Computed properties of MgIn2SnO6 (P-6m2)

This crystal was built from CdIn2GeO6 (P-6m2; itself made from InGaO3 by substitution) by replacing Ge by Sn, then replacing Cd by Mg.

How was it computed?
VASP relaxed the cell in PBEsol, with PBE PAW potentials (O, Mg, In_d, Sn_d), a 520 eV cutoff, Gaussian smearing of 0.1 eV. That geometry also served for r2SCAN (our DFT code). A copy was also relaxed with the machine-learned potential MACE-MPA-0.

Computing times, on virtual CPUs of a shared Intel Xeon (Granite Rapids) server
Method | k-points | One run
PBEsol (VASP) | 10×10×3 | not given
r2SCAN (our DFT code) | 10×10×3 | 36 s on 1 CPU
HSE06 (our DFT code) | 6×6×2 | 3.4 min on 1 CPU
MACE-MPA-0 | n/a | under 1 s on 1 CPU
One run is the wall time to compute the 10-atom cell from scratch, at fixed geometry with those k-points, plus any analysis of its bands, orbitals and charges, which differs between methods.

A machine-learned potential finds that this structure, once disturbed, distorts and gains at least 28 meV per atom.

What does the calculation predict?
Property | PBEsol | MACE-MPA-0 | r2SCAN
Band gap (eV) | 0.00 | n/a | 0.19
Formation energy (eV/atom) | −1.755 | −1.811 | n/a
Volume per atom (Å³) | 12.67 | 13.15 | n/a
Bulk modulus (GPa) | n/a | 139 | n/a

It has no band gap in PBEsol, and the states at the Fermi level are mainly O p.

What is known of its stability?
At 0 K, MACE-MPA-0 finds it unstable, with imaginary vibration at the zone centre (down to 27i cm⁻¹).

Where are the atoms?
The crystal is hexagonal (P-6m2). Its primitive cell in JSON:
{"lattice_angstrom": [[3.5335, 0.0, 0.0], [-1.7667, 3.0601, 0.0], [0.0, 0.0, 11.7209]], "species": ["O", "O", "O", "O", "O", "O", "Sn", "Mg", "In", "In"], "fractional": [[0.3333, 0.6667, 0.1684], [0.6667, 0.3333, 0.6728], [0.6667, 0.3333, 0.3272], [0.3333, 0.6667, 0.8316], [0.0, 0.0, 0.0], [0.0, 0.0, 0.5], [0.3333, 0.6667, 0.0], [0.6667, 0.3333, 0.5], [0.0, 0.0, 0.2773], [0.0, 0.0, 0.7227]]}